Relaxed structures: Mo3Ga

Biaxial strain was applied to Mo3Ga in the (001) plane. Positive strain is tensile. The atoms and the rest of the lattice relaxed, so that the only stress is the imposed one.

Mo3Ga (Pm-3n), +0.75% biaxial strain in the (001) plane, relaxed in PBE (GPAW):
{"group": "P4_2/mmc", "cell": {"a": 5.0, "c": 4.941}, "sites": [["Ga", "2c", 0, 0.5, 0], ["Mo", "2e", 0, 0, 0.25], ["Mo", "4k", 0.2503, 0.5, 0.5]]}

Mo3Ga (Pm-3n), +1.5% biaxial strain in the (001) plane, relaxed in PBE (GPAW):
{"group": "P4_2/mmc", "cell": {"a": 5.038, "c": 4.919}, "sites": [["Ga", "2c", 0, 0.5, 0], ["Mo", "2e", 0, 0, 0.25], ["Mo", "4k", 0.2507, 0.5, 0.5]]}

Mo3Ga (Pm-3n), +2.25% biaxial strain in the (001) plane, relaxed in PBE (GPAW):
{"group": "P4_2/mmc", "cell": {"a": 5.075, "c": 4.898}, "sites": [["Ga", "2c", 0, 0.5, 0], ["Mo", "2e", 0, 0, 0.25], ["Mo", "4k", 0.2511, 0.5, 0.5]]}

Mo3Ga (Pm-3n), +2.25% biaxial strain in the (001) plane, other dimensions held, relaxed in PBE (GPAW):
{"group": "P4_2/mmc", "cell": {"a": 5.075, "c": 4.963}, "sites": [["Ga", "2c", 0, 0.5, 0], ["Mo", "2e", 0, 0, 0.25], ["Mo", "4k", 0.2507, 0.5, 0.5]]}
